Relaxed structures: CsRbIn2O2

In CsRbIn2O2, a fraction x of the Rb atoms was replaced by K. Every composition used one cell of 12 atoms with 2 of these sites, and the atoms and the lattice relaxed.

CsRbIn2O2 (P1), relaxed in HSE06 (VASP):
12
Lattice="-0.0004 -7.2067 -0.0021 7.0713 1.8021 0.056 -1.8366 3.6051 6.3667" pbc="T T T"
Rb 3.247 -1.801 2.118
Rb 3.247 1.802 2.119
O 1.126 -3.602 3.057
O 1.126 0.001 3.058
In -0.287 -1.8 3.3
In -0.287 1.803 3.301
In 1.797 0.001 5.158
In 1.797 3.604 5.159
O 0.413 -1.801 5.378
O 0.414 1.803 5.379
Cs 5.217 -1.799 6.396
Cs 5.217 1.804 6.397

CsRbIn2O2 (started in P1), relaxed in PBEsol (VASP):
{"group": "Cm", "cell": {"a": 13.903, "b": 3.568, "c": 6.48, "beta": 106.3}, "sites": [["Cs", "2a", 0.4999, 0.5, 0.0022], ["In", "2a", 0.2641, 0.5, 0.1935], ["In", "2a", 0.457, 0, 0.4822], ["O", "2a", 0.3589, 0, 0.1479], ["O", "2a", 0.3605, 0.5, 0.5304], ["Rb", "2a", 0.2299, 0, 0.6753]]}

CsRbIn2O2 (started in P1), relaxed in r2SCAN (VASP):
{"group": "Cm", "cell": {"a": 14.141, "b": 3.599, "c": 6.571, "beta": 106.24}, "sites": [["Cs", "2a", 0.0003, 0, 0.998], ["In", "2a", 0.045, 0.5, 0.5192], ["In", "2a", 0.2342, 0, 0.8055], ["O", "2a", 0.1397, 0, 0.474], ["O", "2a", 0.1412, 0.5, 0.8476], ["Rb", "2a", 0.2691, 0.5, 0.3242]]}

CsRbIn2O2 (started in P1), relaxed in SOGGA (VASP):
{"group": "Cm", "cell": {"a": 13.864, "b": 3.547, "c": 6.455, "beta": 106.26}, "sites": [["Cs", "2a", 0.4996, 0.5, 0.9976], ["In", "2a", 0.0427, 0.5, 0.5179], ["In", "2a", 0.2359, 0, 0.806], ["O", "2a", 0.1391, 0, 0.4691], ["O", "2a", 0.1411, 0.5, 0.8525], ["Rb", "2a", 0.2711, 0.5, 0.3255]]}

CsRbIn2O2 (started in P1), relaxed in LDA (SIESTA):
{"group": "Cm", "cell": {"a": 13.636, "b": 3.521, "c": 6.362, "beta": 106.55}, "sites": [["Cs", "2a", 0.4967, 0.5, 0.9995], ["In", "2a", 0.2604, 0.5, 0.1927], ["In", "2a", 0.4606, 0, 0.483], ["O", "2a", 0.3582, 0, 0.1409], ["O", "2a", 0.3613, 0.5, 0.5366], ["Rb", "2a", 0.2331, 0, 0.6788]]}

Cs2KRbIn4O4 (P1), relaxed in PBEsol (VASP) (doubtful: two programs disagree under PBEsol):
12
Lattice="0.0019 -7.1119 0.0005 6.9172 1.7762 0.0322 -1.8167 3.556 6.1748" pbc="T T T"
Rb 3.177 -1.778 2.029
K 3.025 1.779 1.997
O 1.104 -3.575 2.9
O 1.103 0.017 2.898
In -0.33 -1.775 3.197
In -0.35 1.773 3.202
In 1.817 0.006 5.003
In 1.812 3.549 5.004
O 0.418 -1.775 5.282
O 0.404 1.774 5.281
Cs 5.097 -1.781 6.195
Cs 5.099 1.777 6.194

Cs2KRbIn4O4 (P1), relaxed in r2SCAN (VASP) (doubtful: two programs disagree under PBEsol):
12
Lattice="0.0024 -7.1749 0.001 7.0424 1.7914 0.0529 -1.8316 3.5872 6.2485" pbc="T T T"
K 3.062 1.795 2.013
Rb 3.237 -1.794 2.069
O 1.137 -3.608 2.968
O 1.133 0.018 2.966
In -0.294 -1.794 3.247
In -0.314 1.791 3.252
In 1.839 0.007 5.069
In 1.835 3.579 5.071
O 0.448 -1.792 5.325
O 0.435 1.791 5.325
Cs 5.2 -1.798 6.292
Cs 5.209 1.792 6.284

Cs2KRbIn4O4 (P1), relaxed in SOGGA (VASP):
12
Lattice="0.001 -7.0715 0.0008 6.8906 1.767 0.0344 -1.8074 3.5353 6.1554" pbc="T T T"
Rb 3.173 -1.768 2.028
K 3.046 1.769 2.003
O 1.095 -3.554 2.889
O 1.096 0.017 2.886
In -0.335 -1.766 3.188
In -0.352 1.762 3.191
In 1.812 0.007 4.984
In 1.807 3.529 4.986
O 0.415 -1.766 5.265
O 0.401 1.764 5.265
Cs 5.071 -1.77 6.18
Cs 5.076 1.767 6.178

Cs2KRbIn4O4 (P1), relaxed in LDA (SIESTA):
12
Lattice="0.0019 -7.0189 0.0009 6.7879 1.7529 0.0173 -1.7958 3.5092 6.0526" pbc="T T T"
Cs 0.037 -3.509 0.002
Cs 0.031 -0.002 0.002
K 2.919 1.756 1.914
Rb 3.075 -1.755 1.963
O 1.079 -3.529 2.803
O 1.078 0.017 2.8
In -0.375 -1.752 3.132
In -0.395 1.749 3.132
In 1.822 0.008 4.904
In 1.817 3.501 4.905
O 0.399 -1.752 5.223
O 0.382 1.751 5.215

CsKIn2O2 (P1), relaxed in HSE06 (VASP):
12
Lattice="-0.0024 -7.1525 -0.002 6.9663 1.7905 0.0839 -1.7827 3.5774 6.296" pbc="T T T"
K 3.137 -1.787 2.11
K 3.138 1.789 2.111
O 1.178 -3.575 3.009
O 1.179 0.002 3.01
In -0.266 -1.786 3.256
In -0.265 1.79 3.257
In 1.817 0.001 5.131
In 1.818 3.577 5.132
O 0.429 -1.787 5.332
O 0.43 1.789 5.333
Cs 5.144 -1.784 6.363
Cs 5.145 1.792 6.364

CsKIn2O2 (started in P1), relaxed in PBEsol (VASP):
{"group": "Cm", "cell": {"a": 13.741, "b": 3.544, "c": 6.398, "beta": 106.07}, "sites": [["Cs", "2a", 0.4992, 0.5, 0.9983], ["In", "2a", 0.0433, 0.5, 0.5172], ["In", "2a", 0.2387, 0, 0.8093], ["K", "2a", 0.2637, 0.5, 0.3223], ["O", "2a", 0.1424, 0.5, 0.855], ["O", "2a", 0.1427, 0, 0.4664]]}

CsKIn2O2 (started in P1), relaxed in r2SCAN (VASP):
{"group": "Cm", "cell": {"a": 13.998, "b": 3.576, "c": 6.462, "beta": 105.73}, "sites": [["Cs", "2a", 0.0015, 0, 0.0022], ["In", "2a", 0.2634, 0.5, 0.1908], ["In", "2a", 0.4539, 0, 0.4812], ["K", "2a", 0.2378, 0, 0.6794], ["O", "2a", 0.3563, 0.5, 0.5292], ["O", "2a", 0.3578, 0, 0.1487]]}

CsKIn2O2 (P1), relaxed in SOGGA (VASP):
12
Lattice="0.0003 -7.0474 -0.0003 6.8371 1.7616 0.0412 -1.7873 3.524 6.1257" pbc="T T T"
K 3.057 -1.762 2.007
K 3.057 1.761 2.007
O 1.113 -3.524 2.866
O 1.113 0 2.866
In -0.34 -1.761 3.17
In -0.34 1.762 3.17
In 1.814 0 4.972
In 1.814 3.524 4.972
O 0.411 -1.761 5.245
O 0.41 1.762 5.245
Cs 5.033 -1.761 6.159
Cs 5.033 1.762 6.159

CsKIn2O2 (started in P1), relaxed in LDA (SIESTA):
{"group": "Cm", "cell": {"a": 13.482, "b": 3.499, "c": 6.268, "beta": 106.26}, "sites": [["Cs", "2a", 0.498, 0.5, 0.9993], ["In", "2a", 0.2574, 0.5, 0.1895], ["In", "2a", 0.46, 0, 0.483], ["K", "2a", 0.2404, 0, 0.6834], ["O", "2a", 0.3567, 0, 0.1367], ["O", "2a", 0.3579, 0.5, 0.5395]]}
